Crystal record: V2MoSe8 (Cmm2)

V2MoSe8 was modelled from V2MoO8 (Cmm2) by replacing O by Se.

The geometry is from r2SCAN (VASP, 520 eV cutoff) under symmetry constraints. Single-point runs followed with TASK (VASP). Values from PBEsol (VASP) and the machine-learned potential PET-OMAD-S follow a separate relaxation.

Computing times, on virtual CPUs of a shared AMD EPYC server
Method | k-points | One run
r2SCAN (VASP) | 7×6×7 | not given
r2SCAN (GPAW) | 7×6×7 | 41 min on 8 CPUs
PBEsol (VASP) | 7×6×7 | not given
LAK (VASP) | 7×6×7 | not given
TASK (VASP) | 7×6×7 | not given
HSE06 (VASP) | 4×4×4 | not given
PET-OMAD-S | n/a | under 1 s on 1 CPU
PBEsol+DMFT (w2dynamics) | 8×6×8 | not given
One run is the wall time to compute the 11-atom cell from scratch, at fixed geometry with those k-points, plus any analysis of its bands, orbitals and charges, which differs between methods. DMFT's k-points and times are for primitive cells, which can have fewer atoms, and one run covers its bands and all the iterations of its loop.

A machine-learned potential finds that this structure, once disturbed, distorts and gains at least 18 meV per atom. TASK is a meta-GGA for band gaps, whose exchange depends strongly on the kinetic energy density, with LDA correlation. The density of states is a broadened average over interpolated bands, and can be 20% or more from the value at the Fermi level itself.

The crystal is orthorhombic, Cmm2 (No. 35), with a = 4.614 Å, b = 23.591 Å, c = 6.306 Å. Its sites are Se 2a (0, 0, 0.382), 2b (0, 1/2, 0.903), 4e (0, 0.0983, 0.873), 4e (0, 0.1827, 0.367), 4e (0, 0.2902, 0.904); V 4e (0, 0.1877, 0.029); Mo 2a (0, 0, 0.033).

Formation energy (eV/atom): r2SCAN gives −0.307, PBEsol gives −0.159
Volume per atom (Å³): r2SCAN gives 31.20, PBEsol gives 28.62, PET-OMAD-S gives 28.66
Density of states within 0.4 eV of E_F (states/eV per atom): r2SCAN gives 0.38, PBEsol gives 0.43, TASK gives 0.32

It has no band gap in r2SCAN, and the states at the Fermi level are mainly Se p, V d and Mo d. Dynamical mean-field theory (PBEsol+DMFT in w2dynamics; U = 3.2 eV and J = 0.53 eV on Mo d; U = 4.9 eV and J = 0.64 eV on V d; a static U of 3 eV on Se p) describes the paramagnet at 600 K. Such results depend on U and J, and some true Mott insulators stay metals. The paramagnet is a Fermi liquid. It has a mass enhancement of 1.1 and no large unscreened d moment.

At 0 K, PET-OMAD-S finds it unstable, with imaginary vibration at the zone centre (down to 72i cm⁻¹).